Relaxed structures: Ta7Mo

In Ta7Mo, one Ta atom in 28 (next to 4 Mo and 4 Ta) was replaced by V or Hf. All runs used one cell of 32 atoms, in which the atoms and the lattice relaxed.

Ta7Mo (P-1), relaxed in PBEsol:
{"group": "P-1", "cell": {"a": 3.254, "b": 4.616, "c": 9.648, "alpha": 103.78, "beta": 99.46, "gamma": 90.04}, "sites": [["Mo", "1e", 0.5, 0.5, 0], ["Ta", "1a", 0, 0, 0], ["Ta", "2i", 0.1211, 0.6204, 0.241], ["Ta", "2i", 0.2516, 0.2518, 0.5032], ["Ta", "2i", 0.3739, 0.8741, 0.7481]]}

Ta7Mo (P-1), relaxed in HSE06:
{"group": "P-1", "cell": {"a": 3.274, "b": 4.671, "c": 9.71, "alpha": 76.15, "beta": 80.42, "gamma": 89.95}, "sites": [["Mo", "1e", 0.5, 0.5, 0], ["Ta", "1a", 0, 0, 0], ["Ta", "2i", 0.1195, 0.6181, 0.7624], ["Ta", "2i", 0.2529, 0.2528, 0.4945], ["Ta", "2i", 0.3728, 0.8738, 0.2538]]}

V substituting for Ta (next to 4 Mo and 4 Ta) in Ta7Mo (P-1), 1 in 28, relaxed in PBEsol:
{"group": "P-1", "cell": {"a": 7.964, "b": 7.969, "c": 9.607, "alpha": 105.88, "beta": 90.3, "gamma": 109.2}, "sites": [["Mo", "2i", 0.1235, 0.3714, 0.9998], ["Mo", "2i", 0.3715, 0.1234, 0.9999], ["Ta", "1e", 0.5, 0.5, 0], ["Ta", "2i", 0.0299, 0.5904, 0.2405], ["Ta", "2i", 0.0626, 0.1884, 0.5022], ["Ta", "2i", 0.0915, 0.785, 0.753], ["Ta", "2i", 0.153, 0.9704, 0.2468], ["Ta", "2i", 0.1865, 0.5625, 0.4976], ["Ta", "2i", 0.2201, 0.1598, 0.7598], ["Ta", "2i", 0.249, 0.7507, 0], ["Ta", "2i", 0.2796, 0.3401, 0.2394], ["Ta", "2i", 0.3121, 0.939, 0.5025], ["Ta", "2i", 0.3431, 0.5317, 0.7489], ["Ta", "2i", 0.4055, 0.7198, 0.251], ["Ta", "2i", 0.4373, 0.3111, 0.4963], ["Ta", "2i", 0.47, 0.9101, 0.76], ["V", "1a", 0, 0, 0]]}

V substituting for Ta (next to 4 Mo and 4 Ta) in Ta7Mo (P-1), 1 in 28, relaxed in r2SCAN:
{"group": "P-1", "cell": {"a": 8.023, "b": 8.027, "c": 9.67, "alpha": 90.18, "beta": 106.0, "gamma": 109.11}, "sites": [["Mo", "2i", 0.1234, 0.3715, 0.9998], ["Mo", "2i", 0.3714, 0.1234, 0.9998], ["Ta", "1e", 0.5, 0.5, 0], ["Ta", "2i", 0.0289, 0.8471, 0.7529], ["Ta", "2i", 0.0605, 0.6877, 0.497], ["Ta", "2i", 0.0895, 0.5301, 0.2389], ["Ta", "2i", 0.1605, 0.2204, 0.7604], ["Ta", "2i", 0.1888, 0.0629, 0.5027], ["Ta", "2i", 0.2147, 0.909, 0.2473], ["Ta", "2i", 0.2491, 0.7511, 0.0001], ["Ta", "2i", 0.2797, 0.5945, 0.7484], ["Ta", "2i", 0.311, 0.4373, 0.4957], ["Ta", "2i", 0.3403, 0.28, 0.2385], ["Ta", "2i", 0.4099, 0.9701, 0.7606], ["Ta", "2i", 0.4374, 0.8137, 0.5031], ["Ta", "2i", 0.4683, 0.6572, 0.2518], ["V", "1a", 0, 0, 0]]}

V substituting for Ta (next to 4 Mo and 4 Ta) in Ta7Mo (P-1), 1 in 28, relaxed in HSE06:
{"group": "P-1", "cell": {"a": 8.027, "b": 8.037, "c": 9.654, "alpha": 90.14, "beta": 106.16, "gamma": 108.77}, "sites": [["Mo", "2i", 0.1237, 0.3717, 0.9997], ["Mo", "2i", 0.3715, 0.1236, 0.9996], ["Ta", "1e", 0.5, 0.5, 0], ["Ta", "2i", 0.0275, 0.8489, 0.7541], ["Ta", "2i", 0.0586, 0.6875, 0.4959], ["Ta", "2i", 0.0882, 0.5302, 0.236], ["Ta", "2i", 0.1627, 0.2217, 0.7621], ["Ta", "2i", 0.1899, 0.0633, 0.5035], ["Ta", "2i", 0.2124, 0.9111, 0.2459], ["Ta", "2i", 0.2487, 0.7509, 0.0001], ["Ta", "2i", 0.2783, 0.5952, 0.7469], ["Ta", "2i", 0.311, 0.4378, 0.494], ["Ta", "2i", 0.3407, 0.2811, 0.2358], ["Ta", "2i", 0.4108, 0.9705, 0.763], ["Ta", "2i", 0.436, 0.8141, 0.5043], ["Ta", "2i", 0.4679, 0.6578, 0.2533], ["V", "1a", 0, 0, 0]]}

Hf substituting for Ta (next to 4 Mo and 4 Ta) in Ta7Mo (P-1), 1 in 28, relaxed in PBEsol:
{"group": "P-1", "cell": {"a": 7.994, "b": 7.996, "c": 9.68, "alpha": 105.85, "beta": 90.22, "gamma": 109.5}, "sites": [["Hf", "1a", 0, 0, 0], ["Mo", "2i", 0.1267, 0.3793, 0.0004], ["Mo", "2i", 0.379, 0.1267, 0.0002], ["Ta", "1e", 0.5, 0.5, 0], ["Ta", "2i", 0.0302, 0.5904, 0.2408], ["Ta", "2i", 0.0627, 0.1885, 0.5049], ["Ta", "2i", 0.0952, 0.7764, 0.7435], ["Ta", "2i", 0.1592, 0.9688, 0.2567], ["Ta", "2i", 0.1875, 0.5591, 0.4951], ["Ta", "2i", 0.2194, 0.159, 0.7601], ["Ta", "2i", 0.2507, 0.7494, 0], ["Ta", "2i", 0.2796, 0.3399, 0.2414], ["Ta", "2i", 0.3135, 0.9379, 0.5047], ["Ta", "2i", 0.344, 0.5295, 0.7476], ["Ta", "2i", 0.4073, 0.7194, 0.2524], ["Ta", "2i", 0.4367, 0.3111, 0.497], ["Ta", "2i", 0.4701, 0.9087, 0.7582]]}

Hf substituting for Ta (next to 4 Mo and 4 Ta) in Ta7Mo (P-1), 1 in 28, relaxed in r2SCAN:
{"group": "P-1", "cell": {"a": 8.054, "b": 8.055, "c": 9.747, "alpha": 90.02, "beta": 105.91, "gamma": 109.54}, "sites": [["Hf", "1a", 0, 0, 0], ["Mo", "2i", 0.1268, 0.3793, 0.0003], ["Mo", "2i", 0.3795, 0.127, 0.0005], ["Ta", "1e", 0.5, 0.5, 0], ["Ta", "2i", 0.0316, 0.8409, 0.7422], ["Ta", "2i", 0.0621, 0.6861, 0.4941], ["Ta", "2i", 0.0909, 0.5297, 0.2409], ["Ta", "2i", 0.1593, 0.2195, 0.7612], ["Ta", "2i", 0.1888, 0.0626, 0.5061], ["Ta", "2i", 0.2242, 0.9044, 0.2576], ["Ta", "2i", 0.2511, 0.7489, 0.9999], ["Ta", "2i", 0.2805, 0.5924, 0.7466], ["Ta", "2i", 0.3105, 0.4362, 0.4961], ["Ta", "2i", 0.3391, 0.2793, 0.2405], ["Ta", "2i", 0.4102, 0.9698, 0.76], ["Ta", "2i", 0.4417, 0.8124, 0.5057], ["Ta", "2i", 0.4711, 0.656, 0.2531]]}

Hf substituting for Ta (next to 4 Mo and 4 Ta) in Ta7Mo (P-1), 1 in 28, relaxed in HSE06:
{"group": "P-1", "cell": {"a": 8.051, "b": 8.065, "c": 9.776, "alpha": 73.94, "beta": 89.77, "gamma": 70.43}, "sites": [["Hf", "1a", 0, 0, 0], ["Mo", "2i", 0.1276, 0.6201, 0.001], ["Mo", "2i", 0.38, 0.8728, 0.0005], ["Ta", "1e", 0.5, 0.5, 0], ["Ta", "2i", 0.0307, 0.4122, 0.2372], ["Ta", "2i", 0.0616, 0.8106, 0.5106], ["Ta", "2i", 0.096, 0.2258, 0.7393], ["Ta", "2i", 0.1584, 0.033, 0.2608], ["Ta", "2i", 0.1875, 0.4444, 0.4909], ["Ta", "2i", 0.2192, 0.8403, 0.7644], ["Ta", "2i", 0.2523, 0.253, 0.0002], ["Ta", "2i", 0.2794, 0.6632, 0.238], ["Ta", "2i", 0.3145, 0.0621, 0.5102], ["Ta", "2i", 0.3437, 0.4731, 0.745], ["Ta", "2i", 0.409, 0.2809, 0.256], ["Ta", "2i", 0.4352, 0.6911, 0.4928], ["Ta", "2i", 0.4709, 0.0898, 0.7623]]}
